Relaxed structures: WMo2Pt

In WMo2Pt, every Mo atom was replaced by Nb or Ru. Each began in the structure of WMo2Pt, and the atoms and the lattice relaxed within its symmetry.

WMo2Pt (Amm2), relaxed in BEEF-vdW (VASP):
{"group": "Amm2", "cell": {"a": 3.977, "b": 7.944, "c": 7.994}, "sites": [["Mo", "2a", 0, 0, 0.4974], ["Mo", "2b", 0.5, 0, 0.2497], ["Mo", "4e", 0.5, 0.2496, 0.5], ["Pt", "4d", 0, 0.2482, 0.7499], ["W", "2a", 0, 0, 0.0026], ["W", "2b", 0.5, 0, 0.7505]]}

WNb2Pt (Amm2), unstable to distortion according to a learned potential, relaxed in PBEsol (VASP):
{"group": "Amm2", "cell": {"a": 4.312, "b": 8.746, "c": 6.935}, "sites": [["Nb", "2a", 0, 0, 0.5111], ["Nb", "2b", 0.5, 0, 0.2465], ["Nb", "4e", 0.5, 0.2465, 0.9999], ["Pt", "4d", 0, 0.243, 0.2513], ["W", "2a", 0, 0, 0.9872], ["W", "2b", 0.5, 0, 0.7529]]}

WNb2Pt (Amm2), unstable to distortion according to a learned potential, relaxed in BEEF-vdW (VASP):
{"group": "Amm2", "cell": {"a": 4.396, "b": 8.91, "c": 6.943}, "sites": [["Nb", "2a", 0, 0, 0.5096], ["Nb", "2b", 0.5, 0, 0.2457], ["Nb", "4e", 0.5, 0.2464, 0.9996], ["Pt", "4d", 0, 0.2432, 0.2529], ["W", "2a", 0, 0, 0.9871], ["W", "2b", 0.5, 0, 0.7526]]}

WRu2Pt (Amm2), relaxed in PBEsol (VASP):
{"group": "Amm2", "cell": {"a": 3.825, "b": 7.738, "c": 7.745}, "sites": [["Pt", "4d", 0, 0.2487, 0.7535], ["Ru", "2a", 0, 0, 0.5065], ["Ru", "2b", 0.5, 0, 0.2409], ["Ru", "4e", 0.5, 0.245, 0.9999], ["W", "2a", 0, 0, 0.0146], ["W", "2b", 0.5, 0, 0.7311]]}

WRu2Pt (Amm2), relaxed in BEEF-vdW (VASP):
{"group": "Amm2", "cell": {"a": 3.873, "b": 7.852, "c": 7.86}, "sites": [["Pt", "4d", 0, 0.2478, 0.7536], ["Ru", "2a", 0, 0, 0.5074], ["Ru", "2b", 0.5, 0, 0.2402], ["Ru", "4e", 0.5, 0.2432, 0], ["W", "2a", 0, 0, 0.0153], ["W", "2b", 0.5, 0, 0.73]]}

WNb2Pt (Amm2), held on the lattice of WMo2Pt, relaxed in r2SCAN (VASP):
{"group": "Amm2", "cell": {"a": 3.95, "b": 7.904, "c": 7.941}, "sites": [["Nb", "2a", 0, 0, 0.5067], ["Nb", "2b", 0.5, 0, 0.2196], ["Nb", "4e", 0.5, 0.2237, 0.5004], ["Pt", "4d", 0, 0.2471, 0.2499], ["W", "2a", 0, 0, 0.9914], ["W", "2b", 0.5, 0, 0.7818]]}

WNb2Pt (Amm2), held on the lattice of WMo2Pt, relaxed in PBEsol (VASP):
{"group": "Amm2", "cell": {"a": 3.924, "b": 7.859, "c": 7.896}, "sites": [["Nb", "2a", 0, 0, 0.506], ["Nb", "2b", 0.5, 0, 0.2216], ["Nb", "4e", 0.5, 0.2255, 0.5002], ["Pt", "4d", 0, 0.2478, 0.25], ["W", "2a", 0, 0, 0.9927], ["W", "2b", 0.5, 0, 0.7793]]}

WNb2Pt (Amm2), held on the lattice of WMo2Pt, relaxed in BEEF-vdW (VASP):
{"group": "Amm2", "cell": {"a": 3.977, "b": 7.944, "c": 7.994}, "sites": [["Nb", "2a", 0, 0, 0.5067], ["Nb", "2b", 0.5, 0, 0.2214], ["Nb", "4e", 0.5, 0.2254, 0.5002], ["Pt", "4d", 0, 0.2471, 0.2498], ["W", "2a", 0, 0, 0.9917], ["W", "2b", 0.5, 0, 0.78]]}
